Relaxed structures: PrAlH6

Films of PrAlH6 with (11-20) faces were cut to different thicknesses. Each has the bulk's composition, and bare surfaces. The in-plane lattice was held at the bulk's, and all atoms relaxed.

The (11-20) surface of PrAlH6 (R-3m), 6.3 Å film, spin-polarized, relaxed in PBEsol:
16
Lattice="4.157 0 0 -1.1838 5.3141 0 0 0 18.4239" pbc="T T F"
H 3.193 0.788 6.463
H -0.219 4.526 6.463
Al 2.079 0 7.479
H 1.446 1.631 7.6
H 1.527 3.683 7.6
Pr -0.592 2.657 7.777
H 3.166 0.621 8.741
H -0.193 4.693 8.741
H 0.399 2.036 9.683
H 2.574 3.278 9.683
Pr 0 0 10.647
H 2.119 1.026 10.824
H 0.854 4.288 10.824
Al 1.487 2.657 10.944
H 0.372 1.869 11.961
H 2.601 3.445 11.961

The (11-20) surface of PrAlH6 (R-3m), 9.4 Å film, spin-polarized, relaxed in PBEsol:
24
Lattice="4.157 0 0 -1.1838 5.3141 0 0 0 21.5656" pbc="T T F"
H 3.181 0.782 6.473
H -0.207 4.532 6.473
Al 2.079 0 7.516
H 1.449 1.637 7.608
H 1.525 3.678 7.608
Pr -0.592 2.657 7.749
H 3.162 0.638 8.767
H -0.189 4.676 8.767
H 0.35 2.008 9.655
H 2.623 3.306 9.655
Pr 0 0 10.783
H 2.082 1.039 10.783
Al 1.487 2.657 10.783
H 0.891 4.276 10.783
H 0.35 2.008 11.911
H 2.623 3.306 11.911
H 3.162 0.638 12.798
H -0.189 4.676 12.798
Pr -0.592 2.657 13.817
Al 2.079 0 14.05
H 1.449 1.637 13.958
H 1.525 3.678 13.958
H 3.181 0.782 15.092
H -0.207 4.532 15.092

The (11-20) surface of PrAlH6 (R-3m), 12.6 Å film, spin-polarized, relaxed in PBEsol:
32
Lattice="4.157 0 0 -1.1838 5.3141 0 0 0 24.7073" pbc="T T F"
H 3.182 0.784 6.471
H -0.209 4.53 6.471
Al 2.079 0 7.51
H 1.448 1.636 7.606
H 1.525 3.678 7.606
Pr -0.592 2.657 7.754
H 3.162 0.638 8.763
H -0.189 4.676 8.763
H 0.359 2.011 9.66
H 2.615 3.303 9.66
Pr 0 0 10.762
H 2.084 1.034 10.784
Al 1.487 2.657 10.809
H 0.889 4.28 10.784
H 0.354 1.994 11.931
H 2.619 3.32 11.931
H 3.211 0.663 12.776
H -0.238 4.652 12.776
Al 2.079 0 13.898
H 1.481 1.623 13.924
Pr -0.592 2.657 13.946
H 1.493 3.691 13.924
H 3.207 0.646 15.047
H -0.233 4.668 15.047
H 0.403 2.019 15.945
H 2.57 3.295 15.945
Pr 0 0 16.954
H 2.117 1.021 17.101
H 0.856 4.293 17.101
Al 1.487 2.657 17.197
H 0.383 1.873 18.236
H 2.59 3.441 18.236

The (11-20) surface of PrAlH6 (R-3m), 15.7 Å film, spin-polarized, relaxed in PBEsol:
40
Lattice="4.157 0 0 -1.1838 5.3141 0 0 0 27.849" pbc="T T F"
H 3.182 0.784 6.472
H -0.209 4.531 6.472
Al 2.079 0 7.511
H 1.448 1.636 7.605
H 1.525 3.678 7.605
Pr -0.592 2.657 7.752
H 3.163 0.638 8.763
H -0.19 4.676 8.763
H 0.358 2.01 9.657
H 2.615 3.305 9.657
Pr 0 0 10.764
H 2.084 1.035 10.781
Al 1.487 2.657 10.804
H 0.889 4.279 10.781
H 0.354 1.993 11.926
H 2.619 3.321 11.926
H 3.202 0.66 12.78
H -0.229 4.654 12.78
Al 2.079 0 13.925
H 1.479 1.628 13.925
Pr -0.592 2.657 13.925
H 1.495 3.687 13.925
H 3.202 0.66 15.069
H -0.229 4.654 15.069
H 0.354 1.993 15.923
H 2.619 3.321 15.923
Al 1.487 2.657 17.045
Pr 0 0 17.085
H 2.084 1.035 17.068
H 0.889 4.279 17.068
H 0.358 2.01 18.192
H 2.615 3.305 18.192
H 3.163 0.638 19.086
H -0.19 4.676 19.086
Pr -0.592 2.657 20.097
H 1.448 1.636 20.244
H 1.525 3.678 20.244
Al 2.079 0 20.338
H 3.182 0.784 21.377
H -0.209 4.531 21.377
